Computed properties of MnCo7 (Pmm2)

This crystal was built from FeCo7 (Pmm2; itself made from Co by substitution) by replacing Fe by Mn.

VASP relaxed the cell in PBE, with PBE PAW potentials (Mn_pv, Co), a 500 eV cutoff, Gaussian smearing of 0.1 eV. A copy was also relaxed with the machine-learned potential MACE-MPA-0.

Computing times, on virtual CPUs of a shared server
Method | k-points | One run
PBE (VASP) | 14×9×4 | 7.8 min on 12 CPUs
MACE-MPA-0 | n/a | under 1 s on 1 CPU
One run is the wall time to compute the 8-atom cell from scratch, at fixed geometry with those k-points, plus any analysis of its bands, orbitals and charges, which differs between methods.

The formation energy's elemental references include antiferromagnetic fcc Mn. The spins were started parallel, and another order may lie lower.

data_MnCo7
_symmetry_space_group_name_H-M 'Pmm2'
_symmetry_Int_Tables_number 25
_cell_length_a 2.489
_cell_length_b 3.996
_cell_length_c 8.663
_cell_angle_alpha 90
_cell_angle_beta 90
_cell_angle_gamma 90
loop_
_atom_site_label
_atom_site_fract_x
_atom_site_fract_y
_atom_site_fract_z
Mn1 0 0 0.3327
Co1 0.5 0 0.0814
Co2 0 0.5 0.1672
Co3 0.5 0.5 0.4184
Co4 0.5 0 0.583
Co5 0 0.5 0.6674
Co6 0 0 0.8325
Co7 0.5 0.5 0.9175

Property | Method and value
Formation energy (eV/atom) | MACE-MPA-0 gives 0.025
Volume per atom (Å³) | MACE-MPA-0 gives 10.92
Bulk modulus (GPa) | MACE-MPA-0 gives 145

At 0 K, MACE-MPA-0 finds no imaginary vibration in a supercell of 64 atoms. In PBE it is unstable against its elements.